Relaxed structures: AgInSe2

In AgInSe2, one In atom in 7 was replaced by P or Sc. All runs used one cell of 28 atoms, in which the atoms and the lattice relaxed.

P substituting for In in AgInSe2 (R-3m), 1 in 7, relaxed in r2SCAN (VASP):
28
Lattice="5.941 -1.1426 -6.6719 1.9814 -5.7191 6.6739 -3.9618 -4.5733 -6.6724" pbc="T T T"
Se 1.912 -5.82 -8.412
Ag 1.945 -8.18 -6.752
Ag -0.003 -4.577 -6.667
Ag 3.882 -4.616 -6.733
Se 0.142 -6.896 -4.953
Se -2.081 -3.542 -4.953
Se 1.933 -3.295 -4.953
Se 1.978 -10.297 -4.882
Se 4.125 -6.674 -4.891
Se 6.023 -3.672 -4.891
P 5.94 -5.72 -3.719
In 4.011 -9.22 -3.253
In 0.029 -9.073 -3.255
In -1.966 -5.747 -3.308
In 1.992 -5.694 -3.308
In -0.034 -2.292 -3.307
In 3.873 -2.302 -3.255
Se -0.002 -4.578 -1.811
Se 2.096 -8.013 -1.738
Se 1.923 -1.041 -1.739
Se 5.972 -8.199 -1.635
Se -1.836 -7.885 -1.638
Se 3.779 -4.511 -1.639
Ag 0.07 -6.911 -0.059
Ag 4.121 -6.808 -0.078
Ag 7.789 -6.751 -0.079
Ag 1.983 -3.349 -0.061
Se 1.733 -5.675 1.783

Sc substituting for In in AgInSe2 (R-3m), 1 in 7, relaxed in r2SCAN (VASP):
{"group": "R-3", "cell": {"a": 10.476, "c": 19.884}, "sites": [["Ag", "3a", 0, 0, 0], ["Ag", "18f", 0.0465, 0.8079, 0.6672], ["In", "18f", 0.0478, 0.8097, 0.1668], ["Sc", "3b", 0, 0, 0.5], ["Se", "6c", 0, 0, 0.2464], ["Se", "18f", 0.0457, 0.8102, 0.4207], ["Se", "18f", 0.0469, 0.809, 0.913]]}

Sc substituting for In in AgInSe2 (R-3m), 1 in 7, relaxed in PBEsol (VASP):
{"group": "R-3", "cell": {"a": 10.419, "c": 19.321}, "sites": [["Ag", "3a", 0, 0, 0], ["Ag", "18f", 0.0467, 0.8091, 0.6667], ["In", "18f", 0.0474, 0.8099, 0.1667], ["Sc", "3b", 0, 0, 0.5], ["Se", "6c", 0, 0, 0.2502], ["Se", "18f", 0.0457, 0.8111, 0.4182], ["Se", "18f", 0.047, 0.8088, 0.9165]]}
